Monoclinic Cd2LaAuTe4 from first principles

This crystal was built from Ca2LaAgTe4 (P2/m) by replacing Ag by Au, then replacing Ca by Cd.

r2SCAN: meta-GGA DFT (VASP), gave the structure
HSE06: hybrid DFT (VASP), at the r2SCAN geometry
PBEsol: plane-wave DFT (VASP), relaxed for itself
PET-OMat-S: machine-learned potential, relaxed for itself

Computing times, on virtual CPUs of a shared Intel Xeon server
Method | k-points | One run
r2SCAN (VASP) | 5×8×5 | not given
r2SCAN (GPAW) | 5×8×5 | 6.1 min on 8 CPUs
PBEsol (VASP) | 5×8×5 | not given
TASK (VASP) | 5×8×5 | not given
HSE06 (VASP) | 6×8×6 | not given
PET-OMat-S | n/a | under 1 s on 1 CPU
One run is the wall time to compute the 8-atom cell from scratch, at fixed geometry with those k-points, plus any analysis of its bands, orbitals and charges, which differs between methods. HSE06 (VASP) takes its exact exchange from every second k-point along each axis.

A machine-learned potential finds that this structure, once disturbed, distorts and gains at least 35 meV per atom. HSE06 tends to make a metal's bands too wide and its moments too large, so a GGA is often nearer to measurement. The density of states is a broadened average over interpolated bands, and can be 20% or more from the value at the Fermi level itself.

data_Cd2LaAuTe4
_symmetry_space_group_name_H-M 'P2/m'
_symmetry_Int_Tables_number 10
_cell_length_a 7.531
_cell_length_b 4.429
_cell_length_c 7.574
_cell_angle_alpha 90
_cell_angle_beta 108.67
_cell_angle_gamma 90
loop_
_atom_site_label
_atom_site_fract_x
_atom_site_fract_y
_atom_site_fract_z
Cd1 0 0.5 0.5
Cd2 0.5 0 0.5
Au1 0 0 0
Te1 0.2539 0 0.7219
Te2 0.2131 0.5 0.2335
La1 0.5 0.5 0

Method | Formation energy (eV/atom) | Volume per atom (Å³) | Density of states at E_F (states/eV per atom)
r2SCAN | −0.671 | 29.92 | 0.17
HSE06 | n/a | n/a | 0.06
PBEsol | −0.506 | 28.44 | 0.26
PET-OMat-S | −0.555 | 30.45 | n/a

It has no band gap in r2SCAN, and the states at the Fermi level are mainly Te p and Au d. It has none in HSE06 either.

At 0 K, PET-OMat-S finds it unstable, with imaginary vibration at the zone centre (down to 48i cm⁻¹).